Crystal record: V7Pd9 (I4/mmm)

This crystal was modelled from Mn7Pd9 (I4/mmm) by replacing Mn by V.

How was it computed?
The geometry is from r2SCAN (500 eV cutoff) under symmetry constraints. Values from the hybrid HSE06, PBEsol and the machine-learned potential MACE-MPA-0 follow a separate relaxation.

Computing times, on virtual CPUs of a shared AMD EPYC server
Method | k-points | One run
r2SCAN | 6×6×6 | 97 s on 1 CPU
PBEsol | 6×6×6 | 71 s on 1 CPU
r2SCAN (second run) | 6×6×6 | 54 s on 1 CPU
HSE06 | 6×6×6 | 69 s on 16 CPUs
HISS | 6×6×6 | 84 s on 16 CPUs
MACE-MPA-0 | n/a | under 1 s on 1 CPU
PBEsol+DMFT (w2dynamics) | 6×6×6 | not given
One run is the wall time to compute the 16-atom cell from scratch, at fixed geometry with those k-points, plus any analysis of its bands, orbitals and charges, which differs between methods. DMFT's k-points and times are for primitive cells, which can have fewer atoms, and one run covers its bands and all the iterations of its loop.

HSE06 tends to make a metal's bands too wide and its moments too large, so a GGA is often nearer to measurement. The density of states is a broadened average over interpolated bands, and can be 20% or more from the value at the Fermi level itself.

What does the calculation predict?
Property | Method and value
Formation energy (eV/atom) | r2SCAN gives −0.189, HSE06 gives −0.230, PBEsol gives −0.219, MACE-MPA-0 gives −0.202
Volume per atom (Å³) | r2SCAN gives 14.00, HSE06 gives 13.86, PBEsol gives 13.74, MACE-MPA-0 gives 14.40
Bulk modulus (GPa) | MACE-MPA-0 gives 170
Density of states within 0.4 eV of E_F (states/eV per atom) | r2SCAN gives 0.98, HSE06 gives 0.66, PBEsol gives 1.05
Highest phonon at Γ (cm⁻¹) | PBEsol gives 265, MACE-MPA-0 gives 223

It has no band gap in r2SCAN, and the states at the Fermi level are mainly V d and Pd d. It has none in HSE06 or HISS either. Dynamical mean-field theory (PBEsol+DMFT in w2dynamics; U = 5.1 eV and J = 0.7 eV on Pd d; U = 4.9 eV and J = 0.64 eV on V d) describes the paramagnet at 600 K. Such results depend on U and J. The paramagnet is a Fermi liquid. It has a mass enhancement of 1.6 and unscreened d moments of up to 0.8 μB.

What is known of its stability?
At 0 K, PBEsol finds no imaginary vibration at the zone centre.

Where are the atoms?
data_V7Pd9
_symmetry_space_group_name_H-M 'I4/mmm'
_symmetry_Int_Tables_number 139
_cell_length_a 7.582
_cell_length_b 7.582
_cell_length_c 7.792
_cell_angle_alpha 90
_cell_angle_beta 90
_cell_angle_gamma 90
loop_
_atom_site_label
_atom_site_fract_x
_atom_site_fract_y
_atom_site_fract_z
V1 0 0 0
V2 0 0.5 0
V3 0.2493 0.2493 0
Pd1 0 0 0.5
Pd2 0 0.2509 0.2451